Relaxed structures: La2PtGa

Films of La2PtGa with (010) faces were cut to different thicknesses. Each has the bulk's composition, and bare surfaces. Indices refer to the conventional cell of the ordered crystal (P21/m). The in-plane lattice was held at the bulk's, and all atoms relaxed.

The (010) surface of La2PtGa (P21/m), 6.5 Å film, relaxed in r2SCAN:
12
Lattice="8.5095 -0.1231 0 -2.1417 5.765 0 0 0 17.3246" pbc="T T F"
Ga 5.266 2.062 6.348
La -0.177 1.694 6.477
La 3.131 4.687 6.474
Pt 0.036 4.807 6.751
Pt 6.478 0.663 8.662
La 3.212 1.081 8.662
Ga 1.19 3.506 8.662
La 6.405 4.01 8.662
Pt 0.036 4.807 10.574
La -0.177 1.694 10.847
La 3.131 4.687 10.851
Ga 5.266 2.062 10.976

The (010) surface of La2PtGa (P21/m), 6.5 Å film, relaxed in PBEsol:
12
Lattice="8.3256 -0.0004 0 -2.0134 5.6903 0 0 0 17.3246" pbc="T T F"
Ga 5.184 2.109 6.415
La -0.085 1.666 6.516
La 3.124 4.679 6.506
Pt 0.064 4.802 6.745
Pt 6.339 0.764 8.662
La 3.131 1.094 8.662
Ga 1.221 3.508 8.662
La 6.323 4.092 8.662
Pt 0.064 4.802 10.579
La -0.085 1.666 10.809
La 3.124 4.679 10.819
Ga 5.184 2.109 10.909

The (010) surface of La2PtGa (P21/m), 8.6 Å film, relaxed in r2SCAN:
16
Lattice="8.5095 -0.1231 0 -2.1417 5.765 0 0 0 19.487" pbc="T T F"
Ga 5.189 2.157 6.441
La -0.182 1.785 6.455
La 3.104 4.728 6.526
Pt -0.009 4.894 6.721
Pt 6.444 0.749 8.516
La 3.108 1.062 8.637
La 6.462 4.08 8.622
Ga 1.125 3.601 8.719
Ga 5.242 2.041 10.768
La -0.094 1.561 10.865
La 3.26 4.58 10.85
Pt -0.076 4.893 10.97
Pt 6.377 0.748 12.766
La 3.264 0.914 12.961
Ga 1.179 3.485 13.046
La 6.55 3.857 13.032

The (010) surface of La2PtGa (P21/m), 8.6 Å film, relaxed in PBEsol:
16
Lattice="8.3256 -0.0004 0 -2.0134 5.6903 0 0 0 19.487" pbc="T T F"
La -0.123 1.78 6.522
Ga 5.046 2.232 6.509
La 3.03 4.752 6.55
Pt 0.01 4.901 6.76
Pt 6.288 0.86 8.509
La 6.333 4.161 8.633
La 3.017 1.116 8.69
Ga 1.124 3.616 8.757
Ga 5.188 2.074 10.73
La 3.295 4.573 10.797
La -0.021 1.529 10.854
Pt 0.024 4.829 10.978
Pt 6.302 0.789 12.727
La 3.282 0.938 12.937
Ga 1.266 3.458 12.978
La 6.435 3.91 12.965

The (010) surface of La2PtGa (P21/m), 10.8 Å film, relaxed in r2SCAN:
20
Lattice="8.5095 -0.1231 0 -2.1417 5.765 0 0 0 21.6493" pbc="T T F"
La -0.162 1.753 6.446
Ga 5.193 2.096 6.44
La 3.114 4.673 6.49
Pt 0.036 4.822 6.711
Pt 6.48 0.685 8.487
La 6.463 4.032 8.596
La 3.141 1.015 8.672
Ga 1.168 3.557 8.722
La -0.141 1.561 10.825
Ga 5.276 1.997 10.825
La 3.331 4.627 10.825
Pt -0.061 4.875 10.825
Ga 1.168 3.557 12.927
La 3.141 1.015 12.978
La 6.463 4.032 13.053
Pt 6.48 0.685 13.162
Pt 0.036 4.822 14.938
La -0.162 1.753 15.203
Ga 5.193 2.096 15.209
La 3.114 4.673 15.159

The (010) surface of La2PtGa (P21/m), 10.8 Å film, relaxed in PBEsol:
20
Lattice="8.3256 -0.0004 0 -2.0134 5.6903 0 0 0 21.6493" pbc="T T F"
La -0.078 1.723 6.531
Ga 5.088 2.16 6.513
La 3.084 4.686 6.544
Pt 0.075 4.819 6.764
Pt 6.344 0.786 8.525
La 6.358 4.094 8.624
La 3.091 1.059 8.722
Ga 1.198 3.558 8.769
La -0.061 1.523 10.825
Ga 5.227 2.021 10.825
La 3.354 4.587 10.825
Pt -0.002 4.826 10.825
La 3.091 1.059 12.927
Ga 1.198 3.558 12.88
La 6.358 4.094 13.026
Pt 6.344 0.786 13.124
Pt 0.075 4.819 14.886
La -0.078 1.723 15.118
Ga 5.088 2.16 15.136
La 3.084 4.686 15.105

The (010) surface of La2PtGa (P21/m), 13.0 Å film, relaxed in r2SCAN:
24
Lattice="8.5095 -0.1231 0 -2.1417 5.765 0 0 0 23.8116" pbc="T T F"
La -0.182 1.798 6.424
Ga 5.175 2.159 6.402
La 3.109 4.73 6.478
Pt 0.004 4.875 6.678
Pt 6.451 0.733 8.472
La 3.123 1.065 8.619
La 6.446 4.073 8.579
Ga 1.135 3.61 8.685
La -0.141 1.613 10.8
Ga 5.241 2.037 10.804
La 3.275 4.644 10.841
Pt -0.071 4.929 10.82
Pt 6.439 0.713 12.991
La 3.092 0.997 12.971
Ga 1.127 3.605 13.008
La 6.509 4.029 13.012
Ga 5.232 2.031 15.126
La -0.078 1.569 15.233
La 3.245 4.577 15.193
Pt -0.083 4.908 15.34
Pt 6.364 0.767 17.134
La 3.259 0.911 17.334
Ga 1.192 3.483 17.409
La 6.55 3.844 17.387

The (010) surface of La2PtGa (P21/m), 13.0 Å film, relaxed in PBEsol:
24
Lattice="8.3256 -0.0004 0 -2.0134 5.6903 0 0 0 23.8116" pbc="T T F"
La -0.116 1.777 6.527
Ga 5.055 2.239 6.505
La 3.057 4.758 6.548
Pt 0.021 4.877 6.754
Pt 6.299 0.841 8.522
La 6.319 4.152 8.629
La 3.049 1.119 8.684
Ga 1.149 3.621 8.755
La -0.075 1.596 10.824
Ga 5.169 2.067 10.804
La 3.268 4.617 10.863
Pt -0.006 4.879 10.857
La 3.044 1.073 12.948
Pt 6.318 0.811 12.954
Ga 1.143 3.623 13.008
La 6.387 4.094 12.988
Ga 5.163 2.069 15.056
La 3.264 4.571 15.128
La -0.006 1.538 15.182
Pt 0.013 4.849 15.289
Pt 6.291 0.813 17.058
La 3.255 0.932 17.264
Ga 1.257 3.451 17.306
La 6.428 3.913 17.284
